Relaxed structures: VRu2Zn

One point defect at a time was put into VRu2Zn: V vacancy; Zn vacancy; V-on-Ru antisite. The perfect cell has 32 atoms. Its lattice was held, and the atoms relaxed.

A neutral V vacancy in VRu2Zn (P4/mmm), 32-atom cell, relaxed in r2SCAN:
{"group": "I4/mmm", "cell": {"a": 8.46, "c": 11.897}, "sites": [["Ru", "16n", 0, 0.2482, 0.1193], ["Ru", "16n", 0, 0.2493, 0.3795], ["V", "2b", 0, 0, 0.5], ["V", "4c", 0, 0.5, 0], ["V", "8h", 0.244, 0.244, 0], ["Zn", "4d", 0, 0.5, 0.25], ["Zn", "4e", 0, 0, 0.2485], ["Zn", "8f", 0.25, 0.25, 0.25]]}

A neutral V vacancy in VRu2Zn (P4/mmm), 32-atom cell, relaxed in PBEsol:
{"group": "I4/mmm", "cell": {"a": 8.417, "c": 11.852}, "sites": [["Ru", "16n", 0, 0.2479, 0.1193], ["Ru", "16n", 0, 0.2492, 0.3795], ["V", "2b", 0, 0, 0.5], ["V", "4c", 0, 0.5, 0], ["V", "8h", 0.2441, 0.2441, 0], ["Zn", "4d", 0, 0.5, 0.25], ["Zn", "4e", 0, 0, 0.2487], ["Zn", "8f", 0.25, 0.25, 0.25]]}

A neutral Zn vacancy in VRu2Zn (P4/mmm), 32-atom cell, relaxed in r2SCAN:
{"group": "I4/mmm", "cell": {"a": 8.46, "c": 11.897}, "sites": [["Ru", "16n", 0, 0.2465, 0.1273], ["Ru", "16n", 0, 0.2499, 0.3704], ["V", "4d", 0, 0.5, 0.25], ["V", "4e", 0, 0, 0.247], ["V", "8f", 0.25, 0.25, 0.25], ["Zn", "2b", 0, 0, 0.5], ["Zn", "4c", 0, 0.5, 0], ["Zn", "8h", 0.2493, 0.2493, 0]]}

A neutral Zn vacancy in VRu2Zn (P4/mmm), 32-atom cell, relaxed in PBEsol:
{"group": "I4/mmm", "cell": {"a": 8.417, "c": 11.852}, "sites": [["Ru", "16n", 0, 0.2457, 0.1269], ["Ru", "16n", 0, 0.2501, 0.3705], ["V", "4d", 0, 0.5, 0.25], ["V", "4e", 0, 0, 0.2469], ["V", "8f", 0.25, 0.25, 0.25], ["Zn", "2b", 0, 0, 0.5], ["Zn", "4c", 0, 0.5, 0], ["Zn", "8h", 0.2495, 0.2495, 0]]}

A neutral V-on-Ru antisite in VRu2Zn (P4/mmm), 32-atom cell, spin-polarized, relaxed in r2SCAN:
{"group": "I4mm", "cell": {"a": 8.46, "c": 11.897}, "sites": [["Ru", "2a", 0, 0, 0.3783], ["Ru", "2a", 0, 0, 0.6213], ["Ru", "2a", 0, 0, 0.8833], ["Ru", "4b", 0, 0.5, 0.1209], ["Ru", "4b", 0, 0.5, 0.3807], ["Ru", "8c", 0.2471, 0.2471, 0.1202], ["Ru", "8c", 0.2485, 0.2485, 0.3786], ["V", "2a", 0, 0, 0.1255], ["V", "8d", 0, 0.2489, 0.501], ["V", "8d", 0, 0.2529, 0.9968], ["Zn", "8d", 0, 0.2496, 0.7498], ["Zn", "8d", 0, 0.254, 0.2507]]}

A neutral V-on-Ru antisite in VRu2Zn (P4/mmm), 32-atom cell, spin-polarized, relaxed in PBEsol:
{"group": "I4mm", "cell": {"a": 8.417, "c": 11.852}, "sites": [["Ru", "2a", 0, 0, 0.3766], ["Ru", "2a", 0, 0, 0.6211], ["Ru", "2a", 0, 0, 0.8846], ["Ru", "4b", 0, 0.5, 0.1208], ["Ru", "4b", 0, 0.5, 0.3807], ["Ru", "8c", 0.2466, 0.2466, 0.1203], ["Ru", "8c", 0.2487, 0.2487, 0.3786], ["V", "2a", 0, 0, 0.1264], ["V", "8d", 0, 0.2484, 0.5011], ["V", "8d", 0, 0.2531, 0.9968], ["Zn", "8d", 0, 0.2493, 0.7497], ["Zn", "8d", 0, 0.2535, 0.2506]]}
